Relaxed structures: InAlP2

Biaxial strain was applied to InAlP2 in the (001) plane. Positive strain is tensile. The atoms and the rest of the lattice relaxed, so that the only stress is the imposed one.

InAlP2 (P-4m2), -0.8% biaxial strain in the (001) plane, relaxed in PBE (GPAW):
{"group": "P-4m2", "cell": {"a": 4.011, "c": 5.774}, "sites": [["Al", "1a", 0, 0, 0], ["In", "1c", 0.5, 0.5, 0.5], ["P", "2g", 0, 0.5, 0.7722]]}

InAlP2 (P-4m2), +0.8% biaxial strain in the (001) plane, relaxed in PBE (GPAW):
{"group": "P-4m2", "cell": {"a": 4.075, "c": 5.679}, "sites": [["Al", "1a", 0, 0, 0], ["In", "1c", 0.5, 0.5, 0.5], ["P", "2g", 0, 0.5, 0.7727]]}

InAlP2 (P-4m2), +1.6% biaxial strain in the (001) plane, relaxed in PBE (GPAW):
{"group": "P-4m2", "cell": {"a": 4.108, "c": 5.63}, "sites": [["Al", "1a", 0, 0, 0], ["In", "1c", 0.5, 0.5, 0.5], ["P", "2g", 0, 0.5, 0.773]]}

InAlP2 (P-4m2), +1.6% biaxial strain in the (001) plane, other dimensions held, relaxed in PBE (GPAW):
{"group": "P-4m2", "cell": {"a": 4.108, "c": 5.727}, "sites": [["Al", "1a", 0, 0, 0], ["In", "1c", 0.5, 0.5, 0.5], ["P", "2g", 0, 0.5, 0.7725]]}
